CaNiCuSi (P63mc)

CaNiCuSi was built from SrNiCuSi (P63mc) by replacing Sr by Ca.

We optimised the atoms and lattice with plane-wave r2SCAN in our DFT code, keeping the symmetry. We then ran the hybrid HSE06 (our DFT code) on the result. For comparison we relaxed it with PBEsol (our DFT code).

Computing times, on virtual CPUs of a shared AMD EPYC server
Method | k-points | One run
r2SCAN (our DFT code) | 10×10×4 | 64 s on 1 CPU
PBEsol (our DFT code) | 10×10×4 | 46 s on 1 CPU
MGGAC (VASP) | 10×10×4 | not given
revTPSS (VASP) | 10×10×4 | not given
HSE06 (our DFT code) | 8×8×3 | 75 s on 4 CPUs
One run is the wall time to compute the 8-atom cell from scratch, at fixed geometry with those k-points, plus any analysis of its bands, orbitals and charges, which differs between methods.

The properties listed below are for a state with no moment on Ni. The resistivity is only the part that phonons cause in a perfect, ordered crystal, by the Boltzmann equation with harmonic phonons and no thermal expansion. In tests, half of 74 compounds measured 1.1 to 2 times r2SCAN's value, or 1.2 to 2.1 times PBEsol's, in part from their defects. A quarter measured more, carbides often several times as much, and a few about a third less than was computed. The mean over directions is the inverse of the mean conductivity, and is near a polycrystal's value. HSE06 tends to make a metal's bands too wide and its moments too large, so a GGA is often nearer to measurement. The density of states is a broadened average over interpolated bands, and can be 20% or more from the value at the Fermi level itself.

data_CaNiCuSi
_symmetry_space_group_name_H-M 'P63mc'
_symmetry_Int_Tables_number 186
_cell_length_a 4.012
_cell_length_b 4.012
_cell_length_c 9.879
_cell_angle_alpha 90
_cell_angle_beta 90
_cell_angle_gamma 120
loop_
_atom_site_label
_atom_site_fract_x
_atom_site_fract_y
_atom_site_fract_z
Si1 0 0 0.2666
Ni1 0.3333 0.6667 0.2883
Cu1 0.6667 0.3333 0.2085
Ca1 0.6667 0.3333 0.4992

At 0 K, r2SCAN finds no imaginary vibration in a supercell of 256 atoms.

Property | r2SCAN | HSE06 | PBEsol
Formation energy (eV/atom) | −0.454 | n/a | −0.461
Volume per atom (Å³) | 17.21 | n/a | 16.89
Resistivity from phonons at 300 K (mean over directions), in μΩ cm | 8.8 | n/a | 8.9
Bulk modulus (GPa) | n/a | n/a | 82
Density of states at E_F (states/eV per atom) | 0.38 | 0.30 | 0.41

It has no band gap in r2SCAN. It has none in HSE06 either.